Tetragonal Y2PdRh from first principles

Y2PdRh was built from Y2PdAg (P4/mmm) by replacing Ag by Rh.

Structure relaxed by r2SCAN in our DFT code. Relaxed separately: PBEsol (our DFT code).

Computing times, on virtual CPUs of a shared Intel Xeon server
Method | k-points | One run
r2SCAN (our DFT code) | 12×12×6 | 64 s on 1 CPU
PBEsol (our DFT code) | 12×12×6 | 40 s on 1 CPU
revTPSS (VASP) | 12×12×6 | not given
HSE06 (our DFT code) | 10×10×5 | 38 s on 4 CPUs
HSE12s (our DFT code) | 10×10×5 | 78 s on 4 CPUs
PBEsol+DMFT (w2dynamics) | 14×14×8 | not given
One run is the wall time to compute the 4-atom cell from scratch, at fixed geometry with those k-points, plus any analysis of its bands, orbitals and charges, which differs between methods. DMFT's k-points and times are for primitive cells, which can have fewer atoms, and one run covers its bands and all the iterations of its loop.

The plasma energy is the unscreened one, from the bands' slopes on the Fermi surface, which was sampled on a fine grid of its own, and not on the k-mesh. It is not the plasmon's energy, which is shifted by transitions between bands. Among metals that have been measured, Drude fits to optical data mostly come within 10% of such values for simple and noble metals. They are up to about 40% lower for transition metals and their compounds, and lower still for strongly correlated ones. The mean over directions is a root mean square. The resistivity is only the part that phonons cause in a perfect, ordered crystal, by the Boltzmann equation with harmonic phonons and no thermal expansion. In tests, half of 74 compounds measured 1.1 to 2 times r2SCAN's value, or 1.2 to 2.1 times PBEsol's, in part from their defects. A quarter measured more, carbides often several times as much, and a few about a third less than was computed. The mean over directions is the inverse of the mean conductivity, and is near a polycrystal's value.

Tetragonal, P4/mmm (No. 123), with a = 3.438 Å, c = 6.998 Å
Y 2g (0, 0, 0.259)
Pd 1c (1/2, 1/2, 0)
Rh 1d (1/2, 1/2, 1/2)

Property | Method and value
Formation energy (eV/atom) | r2SCAN gives −0.902, PBEsol gives −0.833
Volume per atom (Å³) | r2SCAN gives 20.68, PBEsol gives 20.06
Resistivity from phonons at 300 K (mean over directions), in μΩ cm | r2SCAN gives 10.8, PBEsol gives 11.0
Drude plasma energy (mean over directions), in eV | r2SCAN gives 5.55, PBEsol gives 5.46

It has no band gap in r2SCAN. It has none in HSE06 or HSE12s either. Dynamical mean-field theory (PBEsol+DMFT in w2dynamics; U = 5.1 eV and J = 0.7 eV on Pd d; U = 4.5 eV and J = 0.67 eV on Rh d) describes the paramagnet at 600 K. Such results depend on U and J. The paramagnet is a Fermi liquid. It has a mass enhancement of 1.1 and no large unscreened d moment.

At 0 K, r2SCAN finds no imaginary vibration in a supercell of 128 atoms.